Relaxed structures: La2O3

Films of La2O3 with (10-11) faces were cut to different thicknesses. Each has the bulk's composition, and bare surfaces. The in-plane lattice was held at the bulk's, and all atoms relaxed.

The (10-11) surface of La2O3 (P-3m1), 5.9 Å film, relaxed in HSE06:
10
Lattice="3.9228 0 0 -1.9614 7.0132 0 0 0 18.4383" pbc="T T F"
La 0 6.848 6.942
O 0 4.639 7.199
O 1.961 6.574 7.925
O 1.961 1.598 8.401
La 1.961 4.017 8.5
La 0 1.007 9.939
O 0 3.426 10.037
O 1.961 5.464 10.513
O 1.961 0.385 11.239
La 0 5.189 11.496

The (10-11) surface of La2O3 (P-3m1), 5.9 Å film, relaxed in PBEsol:
10
Lattice="3.9062 0 0 -1.9531 6.9226 0 0 0 18.4383" pbc="T T F"
La 0 6.771 6.931
O 0 4.579 7.203
O 1.953 6.482 7.93
O 1.953 1.563 8.424
La 1.953 3.977 8.505
La 0 0.982 9.933
O 0 3.396 10.015
O 1.953 5.4 10.508
O 1.953 0.381 11.236
La 0 5.111 11.507

The (10-11) surface of La2O3 (P-3m1), 5.9 Å film, relaxed in r2SCAN:
10
Lattice="3.9356 0 0 -1.9678 7.0093 0 0 0 18.4383" pbc="T T F"
La 0 6.849 6.922
O 0 4.633 7.186
O 1.968 6.563 7.919
O 1.968 1.59 8.405
La 1.968 4.019 8.497
La 0 1.002 9.942
O 0 3.431 10.033
O 1.968 5.467 10.519
O 1.968 0.388 11.252
La 0 5.182 11.516
